Relaxed structures: Ca2RhIn3

Films of Ca2RhIn3 with (10-10) faces were cut to different thicknesses. Each has the bulk's composition, and bare surfaces. Indices refer to the conventional cell of the ordered crystal (P63/mmc). The in-plane lattice was held at the bulk's, and all atoms relaxed.

Ca2RhIn3 (P63/mmc), relaxed in PBEsol:
{"group": "P6_3/mmc", "cell": {"a": 5.89, "c": 9.066}, "sites": [["Ca", "4f", "1/3", "2/3", 0.0542], ["In", "6h", 0.1639, 0.3279, 0.75], ["Rh", "2a", 0, 0, 0]]}

The (10-10) surface of Ca2RhIn3 (P63/mmc), 5.1 Å film, relaxed in r2SCAN:
12
Lattice="5.9381 0 0 0 9.1551 0 0 0 16.4009" pbc="T T F"
In 2.969 2.289 6.298
Ca 0 0.409 6.511
Ca 0 4.169 6.511
In 1.511 6.866 7.503
In 4.427 6.866 7.503
Rh 2.969 0 8.2
Rh 2.969 4.578 8.2
In 1.511 2.289 8.898
In 4.427 2.289 8.898
Ca 0 4.986 9.89
Ca 0 8.746 9.89
In 2.969 6.866 10.103

The (10-10) surface of Ca2RhIn3 (P63/mmc), 5.1 Å film, relaxed in PBEsol:
12
Lattice="5.8905 0 0 0 9.0662 0 0 0 16.4009" pbc="T T F"
In 2.945 2.267 6.333
Ca 0 0.418 6.541
Ca 0 4.115 6.541
In 1.493 6.8 7.476
In 4.397 6.8 7.476
Rh 2.945 0 8.2
Rh 2.945 4.533 8.2
In 1.493 2.267 8.925
In 4.397 2.267 8.925
Ca 0 4.951 9.86
Ca 0 8.648 9.86
In 2.945 6.8 10.068

The (10-10) surface of Ca2RhIn3 (P63/mmc), 10.2 Å film, relaxed in r2SCAN:
24
Lattice="5.9381 0 0 0 9.1551 0 0 0 21.5022" pbc="T T F"
In 2.969 2.289 6.362
Ca 0 0.46 6.553
Ca 0 4.118 6.553
In 1.525 6.866 7.356
In 4.413 6.866 7.356
Rh 2.969 4.619 8.285
Rh 2.969 9.114 8.285
In 1.515 2.289 8.952
In 4.423 2.289 8.952
In 2.969 6.866 9.919
Ca 0 5.067 9.977
Ca 0 8.666 9.977
Ca 2.969 0.49 11.526
Ca 2.969 4.088 11.526
In 0 2.289 11.583
In 1.454 6.866 12.551
In 4.484 6.866 12.551
Rh 0 0.041 13.217
Rh 0 4.537 13.217
In 1.444 2.289 14.146
In 4.494 2.289 14.146
Ca 2.969 5.037 14.949
Ca 2.969 8.695 14.949
In 0 6.866 15.14

The (10-10) surface of Ca2RhIn3 (P63/mmc), 10.2 Å film, relaxed in PBEsol:
24
Lattice="5.8905 0 0 0 9.0662 0 0 0 21.5022" pbc="T T F"
In 2.945 2.267 6.396
Ca 0 0.46 6.599
Ca 0 4.073 6.599
In 1.506 6.8 7.367
In 4.385 6.8 7.367
Rh 2.945 4.567 8.292
Rh 2.945 9.032 8.292
In 1.499 2.267 8.976
In 4.392 2.267 8.976
In 2.945 6.8 9.921
Ca 0 5.02 9.979
Ca 0 8.579 9.979
Ca 2.945 0.487 11.523
Ca 2.945 4.046 11.523
In 0 2.267 11.582
In 1.446 6.8 12.526
In 4.444 6.8 12.526
Rh 0 0.034 13.21
Rh 0 4.499 13.21
In 1.439 2.267 14.135
In 4.451 2.267 14.135
Ca 2.945 4.993 14.903
Ca 2.945 8.606 14.903
In 0 6.8 15.106

The (10-10) surface of Ca2RhIn3 (P63/mmc), 15.3 Å film, relaxed in r2SCAN:
36
Lattice="5.9381 0 0 0 9.1551 0 0 0 26.6035" pbc="T T F"
In 2.969 2.289 6.339
Ca 0 0.465 6.526
Ca 0 4.112 6.526
In 1.523 6.866 7.329
In 4.415 6.866 7.329
Rh 2.969 4.613 8.24
Rh 2.969 9.119 8.24
In 1.521 2.289 8.941
In 4.417 2.289 8.941
Ca 0 5.06 9.926
In 2.969 6.866 9.874
Ca 0 8.673 9.926
Ca 2.969 0.498 11.563
In 0 2.289 11.59
Ca 2.969 4.08 11.563
In 1.463 6.866 12.491
In 4.475 6.866 12.491
Rh 0 0 13.302
Rh 0 4.578 13.302
In 1.463 2.289 14.113
In 4.475 2.289 14.113
Ca 2.969 5.075 15.041
In 0 6.866 15.014
Ca 2.969 8.657 15.041
Ca 0 0.482 16.677
In 2.969 2.289 16.73
Ca 0 4.095 16.677
In 1.521 6.866 17.663
In 4.417 6.866 17.663
Rh 2.969 0.036 18.363
Rh 2.969 4.542 18.363
In 1.523 2.289 19.274
In 4.415 2.289 19.274
Ca 0 5.043 20.077
Ca 0 8.69 20.077
In 2.969 6.866 20.264

The (10-10) surface of Ca2RhIn3 (P63/mmc), 15.3 Å film, relaxed in PBEsol:
36
Lattice="5.8905 0 0 0 9.0662 0 0 0 26.6035" pbc="T T F"
In 2.945 2.267 6.395
Ca 0 0.465 6.593
Ca 0 4.068 6.593
In 1.503 6.8 7.359
In 4.387 6.8 7.359
Rh 2.945 4.564 8.269
Rh 2.945 9.036 8.269
In 1.504 2.267 8.984
In 4.386 2.267 8.984
In 2.945 6.8 9.896
Ca 0 5.015 9.952
Ca 0 8.584 9.952
Ca 2.945 0.493 11.576
In 0 2.267 11.6
Ca 2.945 4.04 11.576
In 1.455 6.8 12.494
In 4.435 6.8 12.494
Rh 0 0 13.302
Rh 0 4.533 13.302
In 1.455 2.267 14.11
In 4.435 2.267 14.11
Ca 2.945 5.027 15.027
In 0 6.8 15.004
Ca 2.945 8.573 15.027
Ca 0 0.482 16.652
In 2.945 2.267 16.707
Ca 0 4.051 16.652
In 1.504 6.8 17.619
In 4.386 6.8 17.619
Rh 2.945 0.031 18.335
Rh 2.945 4.503 18.335
In 1.503 2.267 19.245
In 4.387 2.267 19.245
Ca 0 4.999 20.011
Ca 0 8.601 20.011
In 2.945 6.8 20.209
